Computed properties of In4S3Te3 (C2/m)

This crystal was modelled from Sb4S3Te3 (C2/m; itself made from Bi2Te3 by substitution) by replacing Sb by In.

PBE+D3(BJ): plane-wave DFT (VASP), gave the structure

Computing times, on virtual CPUs of a shared server
Method | k-points | One run
PBE+D3(BJ) (VASP) | 8×5×8 | 2.7 min on 6 CPUs
One run is the wall time to compute the 10-atom cell from scratch, at fixed geometry with those k-points, plus any analysis of its bands, orbitals and charges, which differs between methods.

A machine-learned potential finds that this structure, once disturbed, distorts and gains at least 21 meV per atom. The density of states is a broadened average over interpolated bands, and can be 20% or more from the value at the Fermi level itself. The formation energy's elemental references include the S8 molecule.

Property | PBE+D3(BJ)
Formation energy (eV/atom) | −0.372
Volume per atom (Å³) | 27.04
Density of states at E_F (states/eV per atom) | 0.17

It has no band gap in PBE+D3(BJ).

data_In4S3Te3
_symmetry_space_group_name_H-M 'C2/m'
_symmetry_Int_Tables_number 12
_cell_length_a 19.378
_cell_length_b 3.978
_cell_length_c 7.057
_cell_angle_alpha 90
_cell_angle_beta 96.24
_cell_angle_gamma 90
loop_
_atom_site_label
_atom_site_fract_x
_atom_site_fract_y
_atom_site_fract_z
S1 0.3416 0 0.1561
S2 0 0.5 0.5
In1 0.0908 0 0.6682
In2 0.6073 0 0.1586
Te1 0.183 0 0.3763
Te2 0 0 0